Relaxed structures: LiVTe2

Biaxial strain was applied to LiVTe2 in the (0001) plane. Positive strain is tensile. Indices refer to the conventional cell of the ordered crystal (P63/mmc). The atoms and the rest of the lattice relaxed, so that the only stress is the imposed one.

LiVTe2 (P63/mmc), relaxed in LDA (our DFT code):
{"group": "P6_3/mmc", "cell": {"a": 3.6, "c": 14.351}, "sites": [["Li", "2a", 0, 0, 0], ["Te", "4f", "1/3", "2/3", 0.1344], ["V", "2b", 0, 0, 0.25]]}

LiVTe2 (P63/mmc), relaxed in BEEF-vdW (VASP):
{"group": "P6_3/mmc", "cell": {"a": 3.724, "c": 14.593}, "sites": [["Li", "2a", 0, 0, 0], ["Te", "4f", "1/3", "2/3", 0.1342], ["V", "2b", 0, 0, 0.25]]}

LiVTe2 (P63/mmc), relaxed in MS2 (GPAW):
{"group": "P6_3/mmc", "cell": {"a": 3.639, "c": 14.658}, "sites": [["Li", "2a", 0, 0, 0], ["Te", "4f", "1/3", "2/3", 0.1359], ["V", "2b", 0, 0, 0.25]]}

LiVTe2 (P63/mmc), relaxed in B1WC (VASP):
{"group": "P6_3/mmc", "cell": {"a": 3.61, "c": 14.593}, "sites": [["Li", "2a", 0, 0, 0], ["Te", "4f", "1/3", "2/3", 0.1362], ["V", "2b", 0, 0, 0.25]]}

LiVTe2 (P63/mmc), -1% biaxial strain in the (0001) plane, relaxed in HSE06 (our DFT code):
{"group": "P6_3/mmc", "cell": {"a": 3.613, "c": 14.705}, "sites": [["Li", "2a", 0, 0, 0], ["Te", "4f", "1/3", "2/3", 0.1364], ["V", "2b", 0, 0, 0.25]]}

LiVTe2 (P63/mmc), -1% biaxial strain in the (0001) plane, relaxed in PBEsol (VASP):
{"group": "P6_3/mmc", "cell": {"a": 3.596, "c": 14.69}, "sites": [["Li", "2a", 0, 0, 0], ["Te", "4f", "1/3", "2/3", 0.1356], ["V", "2b", 0, 0, 0.25]]}

LiVTe2 (P63/mmc), -1% biaxial strain in the (0001) plane, relaxed in r2SCAN (our DFT code):
{"group": "P6_3/mmc", "cell": {"a": 3.673, "c": 14.683}, "sites": [["Li", "2a", 0, 0, 0], ["Te", "4f", "1/3", "2/3", 0.1356], ["V", "2b", 0, 0, 0.25]]}

LiVTe2 (P63/mmc), -1% biaxial strain in the (0001) plane, relaxed in LDA (our DFT code):
{"group": "P6_3/mmc", "cell": {"a": 3.564, "c": 14.469}, "sites": [["Li", "2a", 0, 0, 0], ["Te", "4f", "1/3", "2/3", 0.1347], ["V", "2b", 0, 0, 0.25]]}

LiVTe2 (P63/mmc), -1% biaxial strain in the (0001) plane, relaxed in BEEF-vdW (VASP):
{"group": "P6_3/mmc", "cell": {"a": 3.687, "c": 14.698}, "sites": [["Li", "2a", 0, 0, 0], ["Te", "4f", "1/3", "2/3", 0.1345], ["V", "2b", 0, 0, 0.25]]}

LiVTe2 (P63/mmc), -1% biaxial strain in the (0001) plane, relaxed in MS2 (GPAW):
{"group": "P6_3/mmc", "cell": {"a": 3.602, "c": 14.764}, "sites": [["Li", "2a", 0, 0, 0], ["Te", "4f", "1/3", "2/3", 0.1361], ["V", "2b", 0, 0, 0.25]]}

LiVTe2 (P63/mmc), -1% biaxial strain in the (0001) plane, relaxed in B1WC (VASP):
{"group": "P6_3/mmc", "cell": {"a": 3.574, "c": 14.701}, "sites": [["Li", "2a", 0, 0, 0], ["Te", "4f", "1/3", "2/3", 0.1365], ["V", "2b", 0, 0, 0.25]]}

LiVTe2 (P63/mmc), +1% biaxial strain in the (0001) plane, relaxed in HSE06 (our DFT code):
{"group": "P6_3/mmc", "cell": {"a": 3.686, "c": 14.507}, "sites": [["Li", "2a", 0, 0, 0], ["Te", "4f", "1/3", "2/3", 0.136], ["V", "2b", 0, 0, 0.25]]}

LiVTe2 (P63/mmc), +1% biaxial strain in the (0001) plane, relaxed in PBEsol (VASP):
{"group": "P6_3/mmc", "cell": {"a": 3.669, "c": 14.461}, "sites": [["Li", "2a", 0, 0, 0], ["Te", "4f", "1/3", "2/3", 0.135], ["V", "2b", 0, 0, 0.25]]}

LiVTe2 (P63/mmc), +1% biaxial strain in the (0001) plane, relaxed in r2SCAN (our DFT code):
{"group": "P6_3/mmc", "cell": {"a": 3.747, "c": 14.486}, "sites": [["Li", "2a", 0, 0, 0], ["Te", "4f", "1/3", "2/3", 0.1352], ["V", "2b", 0, 0, 0.25]]}

LiVTe2 (P63/mmc), +1% biaxial strain in the (0001) plane, relaxed in LDA (our DFT code):
{"group": "P6_3/mmc", "cell": {"a": 3.636, "c": 14.234}, "sites": [["Li", "2a", 0, 0, 0], ["Te", "4f", "1/3", "2/3", 0.1341], ["V", "2b", 0, 0, 0.25]]}

LiVTe2 (P63/mmc), +1% biaxial strain in the (0001) plane, relaxed in BEEF-vdW (VASP):
{"group": "P6_3/mmc", "cell": {"a": 3.761, "c": 14.49}, "sites": [["Li", "2a", 0, 0, 0], ["Te", "4f", "1/3", "2/3", 0.1339], ["V", "2b", 0, 0, 0.25]]}

LiVTe2 (P63/mmc), +1% biaxial strain in the (0001) plane, relaxed in MS2 (GPAW):
{"group": "P6_3/mmc", "cell": {"a": 3.675, "c": 14.552}, "sites": [["Li", "2a", 0, 0, 0], ["Te", "4f", "1/3", "2/3", 0.1357], ["V", "2b", 0, 0, 0.25]]}

LiVTe2 (P63/mmc), +1% biaxial strain in the (0001) plane, relaxed in B1WC (VASP):
{"group": "P6_3/mmc", "cell": {"a": 3.646, "c": 14.485}, "sites": [["Li", "2a", 0, 0, 0], ["Te", "4f", "1/3", "2/3", 0.136], ["V", "2b", 0, 0, 0.25]]}

LiVTe2 (P63/mmc), +2% biaxial strain in the (0001) plane, relaxed in HSE06 (our DFT code):
{"group": "P6_3/mmc", "cell": {"a": 3.722, "c": 14.409}, "sites": [["Li", "2a", 0, 0, 0], ["Te", "4f", "1/3", "2/3", 0.1357], ["V", "2b", 0, 0, 0.25]]}

LiVTe2 (P63/mmc), +2% biaxial strain in the (0001) plane, relaxed in PBEsol (VASP):
{"group": "P6_3/mmc", "cell": {"a": 3.705, "c": 14.343}, "sites": [["Li", "2a", 0, 0, 0], ["Te", "4f", "1/3", "2/3", 0.1347], ["V", "2b", 0, 0, 0.25]]}

LiVTe2 (P63/mmc), +2% biaxial strain in the (0001) plane, relaxed in r2SCAN (our DFT code):
{"group": "P6_3/mmc", "cell": {"a": 3.784, "c": 14.388}, "sites": [["Li", "2a", 0, 0, 0], ["Te", "4f", "1/3", "2/3", 0.1349], ["V", "2b", 0, 0, 0.25]]}

LiVTe2 (P63/mmc), +2% biaxial strain in the (0001) plane, relaxed in LDA (our DFT code):
{"group": "P6_3/mmc", "cell": {"a": 3.672, "c": 14.115}, "sites": [["Li", "2a", 0, 0, 0], ["Te", "4f", "1/3", "2/3", 0.1338], ["V", "2b", 0, 0, 0.25]]}

LiVTe2 (P63/mmc), +2% biaxial strain in the (0001) plane, relaxed in BEEF-vdW (VASP):
{"group": "P6_3/mmc", "cell": {"a": 3.798, "c": 14.391}, "sites": [["Li", "2a", 0, 0, 0], ["Te", "4f", "1/3", "2/3", 0.1336], ["V", "2b", 0, 0, 0.25]]}

LiVTe2 (P63/mmc), +2% biaxial strain in the (0001) plane, relaxed in MS2 (GPAW):
{"group": "P6_3/mmc", "cell": {"a": 3.711, "c": 14.447}, "sites": [["Li", "2a", 0, 0, 0], ["Te", "4f", "1/3", "2/3", 0.1354], ["V", "2b", 0, 0, 0.25]]}

LiVTe2 (P63/mmc), +2% biaxial strain in the (0001) plane, relaxed in B1WC (VASP):
{"group": "P6_3/mmc", "cell": {"a": 3.682, "c": 14.372}, "sites": [["Li", "2a", 0, 0, 0], ["Te", "4f", "1/3", "2/3", 0.1357], ["V", "2b", 0, 0, 0.25]]}

LiVTe2 (P63/mmc), +2% biaxial strain in the (0001) plane, other dimensions held, relaxed in HSE06 (our DFT code):
{"group": "P6_3/mmc", "cell": {"a": 3.722, "c": 14.606}, "sites": [["Li", "2a", 0, 0, 0], ["Te", "4f", "1/3", "2/3", 0.1369], ["V", "2b", 0, 0, 0.25]]}

LiVTe2 (P63/mmc), +2% biaxial strain in the (0001) plane, other dimensions held, relaxed in PBEsol (VASP):
{"group": "P6_3/mmc", "cell": {"a": 3.705, "c": 14.575}, "sites": [["Li", "2a", 0, 0, 0], ["Te", "4f", "1/3", "2/3", 0.1361], ["V", "2b", 0, 0, 0.25]]}

LiVTe2 (P63/mmc), +2% biaxial strain in the (0001) plane, other dimensions held, relaxed in r2SCAN (our DFT code):
{"group": "P6_3/mmc", "cell": {"a": 3.784, "c": 14.585}, "sites": [["Li", "2a", 0, 0, 0], ["Te", "4f", "1/3", "2/3", 0.1361], ["V", "2b", 0, 0, 0.25]]}

LiVTe2 (P63/mmc), +2% biaxial strain in the (0001) plane, other dimensions held, relaxed in LDA (our DFT code):
{"group": "P6_3/mmc", "cell": {"a": 3.672, "c": 14.352}, "sites": [["Li", "2a", 0, 0, 0], ["Te", "4f", "1/3", "2/3", 0.1353], ["V", "2b", 0, 0, 0.25]]}

LiVTe2 (P63/mmc), +2% biaxial strain in the (0001) plane, other dimensions held, relaxed in BEEF-vdW (VASP):
{"group": "P6_3/mmc", "cell": {"a": 3.798, "c": 14.594}, "sites": [["Li", "2a", 0, 0, 0], ["Te", "4f", "1/3", "2/3", 0.1348], ["V", "2b", 0, 0, 0.25]]}

LiVTe2 (P63/mmc), +2% biaxial strain in the (0001) plane, other dimensions held, relaxed in MS2 (GPAW):
{"group": "P6_3/mmc", "cell": {"a": 3.711, "c": 14.658}, "sites": [["Li", "2a", 0, 0, 0], ["Te", "4f", "1/3", "2/3", 0.1367], ["V", "2b", 0, 0, 0.25]]}

LiVTe2 (P63/mmc), +2% biaxial strain in the (0001) plane, other dimensions held, relaxed in B1WC (VASP):
{"group": "P6_3/mmc", "cell": {"a": 3.682, "c": 14.594}, "sites": [["Li", "2a", 0, 0, 0], ["Te", "4f", "1/3", "2/3", 0.137], ["V", "2b", 0, 0, 0.25]]}
